Relaxed structures: In3Al2P3As2

The amount of Te in In3Al2P3As2 was varied, by putting it in place of one As atom (next to 1 Al and 3 In) in cells of 30 and 20 atoms. In each cell the atoms and the lattice relaxed.

Te substituting for As (next to 1 Al and 3 In) in In3Al2P3As2 (R3m), 16.7% Te, relaxed in PBEsol:
30
Lattice="6.1787 -3.5428 -0.0059 6.1994 3.5786 -0.0116 2.0424 1.1793 16.8566" pbc="T T T"
Al 0.005 0.003 0.002
Al 4.134 0.014 -0.005
Al 8.258 0.03 -0.011
P 6.195 -1.16 0.637
P 4.149 2.395 0.636
P 8.271 2.402 0.631
In 8.244 2.185 3.147
In 5.994 -1.076 3.153
In 4.3 2.482 3.153
Te 2.064 1.192 4.278
As 6.188 1.201 4.337
As 10.313 1.215 4.331
Al 6.173 1.194 6.816
Al 10.299 1.206 6.81
Al 2.046 1.182 6.963
P 4.122 -0.001 7.45
P 8.238 0.028 7.444
P 6.177 3.566 7.445
In 4.119 -0.005 10.022
In 8.235 0.025 10.016
In 6.178 3.566 10.017
As 6.184 -1.177 11.013
As 4.119 2.377 11.004
As 8.251 2.4 11.008
In 6.158 -1.185 13.638
In 4.105 2.37 13.625
In 8.231 2.383 13.633
P 2.051 1.185 14.506
P 6.169 1.196 14.499
P 10.299 1.201 14.493

Te substituting for As (next to 1 Al and 3 In) in In3Al2P3As2 (R3m), 25% Te, relaxed in PBEsol:
20
Lattice="-4.0761 -0.0081 -0.1119 -2.045 -3.5421 0 2.9795 -1.7202 34.0654" pbc="T T T"
P -2.846 -0.719 0.679
In -0.997 -1.786 2.64
Te -3.086 -2.941 4.315
Al -3.259 -2.841 6.93
P -3.269 -0.474 7.552
In -1.288 -3.979 10.224
As -1.308 -1.606 11.204
In -1.382 -1.563 13.819
P -3.443 -2.735 14.669
Al -3.506 -2.699 17.03
P -1.487 -3.865 17.775
In -1.556 -3.824 20.326
As -1.576 -1.452 21.304
Al -1.641 -1.414 23.748
P 0.379 -2.58 24.491
In 0.309 -2.54 27.046
As -1.755 -3.709 28.025
In -1.83 -3.666 30.642
P 0.186 -4.83 31.611
Al 0.134 -4.8 33.968
